Relaxed structures: SrTaNb2O6

In SrTaNb2O6, one O atom in 18 (next to 2 Nb) was replaced by H or N. All runs used one cell of 30 atoms, in which the atoms and the lattice relaxed.

H substituting for O (next to 2 Nb) in SrTaNb2O6 (Amm2), 1 in 18, relaxed in LDA:
30
Lattice="-2.9981 6.1565 0 6.8564 -0.0174 0 0 0 -8.6831" pbc="T T T"
Nb 3.418 0.208 -8.016
O 5.101 1.228 -8.016
Ta 1.865 2.903 -8.016
Nb -1.265 3.101 -8.016
O 3.728 3.557 -8.016
O 1.595 4.841 -8.016
H -1.219 5.179 -8.016
O 2.418 1.445 -6.558
O 0.301 2.807 -6.561
Sr 3.453 5.569 -6.549
Nb 3.365 0.153 -5.142
O 5.131 1.196 -5.137
Ta 1.826 2.874 -5.127
Nb -1.306 3.113 -5.149
O 3.679 3.511 -5.13
O 1.57 4.821 -5.118
O -1.206 5.156 -5.1
O 2.429 1.459 -3.674
O 0.27 2.802 -3.674
Sr 3.492 5.515 -3.674
Nb 3.365 0.153 -2.207
O 5.131 1.196 -2.212
Ta 1.826 2.874 -2.222
Nb -1.306 3.113 -2.2
O 3.679 3.511 -2.219
O 1.57 4.821 -2.231
O -1.206 5.156 -2.249
O 2.418 1.445 -0.79
O 0.301 2.807 -0.787
Sr 3.453 5.569 -0.799

N substituting for O (next to 2 Nb) in SrTaNb2O6 (Amm2), 1 in 18, relaxed in LDA:
30
Lattice="-2.971 6.1531 0 6.8567 0.0128 0 0 0 -8.7169" pbc="T T T"
Nb 3.292 0.13 -8.047
O 5.241 1.189 -8.047
Ta 1.827 2.9 -8.047
Nb -1.299 3.105 -8.047
O 3.673 3.483 -8.047
O 1.624 4.84 -8.047
N -1.148 5.138 -8.047
O 2.458 1.507 -6.582
O 0.298 2.828 -6.585
Sr 3.508 5.592 -6.61
O 1.589 4.852 -5.16
Nb 3.362 0.187 -5.124
O 5.137 1.225 -5.132
Ta 1.841 2.924 -5.124
Nb -1.301 3.112 -5.128
O 3.689 3.547 -5.149
O -1.137 5.147 -5.097
O 2.423 1.487 -3.689
O 0.283 2.818 -3.689
Sr 3.485 5.558 -3.689
Nb 3.362 0.187 -2.253
Ta 1.841 2.924 -2.253
O -1.137 5.147 -2.281
O 5.137 1.225 -2.245
Nb -1.301 3.112 -2.249
O 3.689 3.547 -2.228
O 1.589 4.852 -2.217
O 2.458 1.507 -0.795
O 0.298 2.828 -0.792
Sr 3.508 5.592 -0.767
